Ag6GaSn (P-6m2)

Ag6GaSn was derived from Cu6GaSn (P-6m2; itself made from Cu3Sn by substitution) by replacing Cu by Ag.

Structure relaxed by r2SCAN in our DFT code. Relaxed separately: PBEsol (our DFT code) and the machine-learned potential PET-OMat-S.

Computing times, on virtual CPUs of a shared Intel Xeon (Granite Rapids) server
Method | k-points | One run
r2SCAN (our DFT code) | 9×9×10 | 3.1 min on 2 CPUs
r2SCAN (VASP) | 9×9×10 | not given
PBEsol (our DFT code) | 9×9×10 | 3.4 min on 1 CPU
r2SCAN+rVV10 (our DFT code) | 9×9×10 | 84 s on 2 CPUs
PET-OMat-S | n/a | under 1 s on 1 CPU
One run is the wall time to compute the 8-atom cell from scratch, at fixed geometry with those k-points, plus any analysis of its bands, orbitals and charges, which differs between methods.

The density of states is a broadened average over interpolated bands, and can be 20% or more from the value at the Fermi level itself.

{"space_group": "P-6m2 (No. 187)", "abc_angstrom": [5.915, 5.915, 4.732], "angles": [90, 90, 120], "sites": [["Ag", "3k", 0.17, 0.3401, 0.5], ["Ag", "3j", 0.5016, 0.0032, 0], ["Ga", "1f", 0.6667, 0.3333, 0.5], ["Sn", "1a", 0, 0, 0]]}

At 0 K, PET-OMat-S finds a vibration that is very soft or unstable. In r2SCAN it is unstable against its elements.

Formation energy (eV/atom): r2SCAN gives 0.028, PBEsol gives −0.031, PET-OMat-S gives −0.010
Volume per atom (Å³): r2SCAN gives 17.92, PBEsol gives 17.31, PET-OMat-S gives 18.53
Bulk modulus (GPa): PET-OMat-S gives 74
Density of states within 0.4 eV of E_F (states/eV per atom): r2SCAN gives 0.29, PBEsol gives 0.30

It has no band gap in r2SCAN.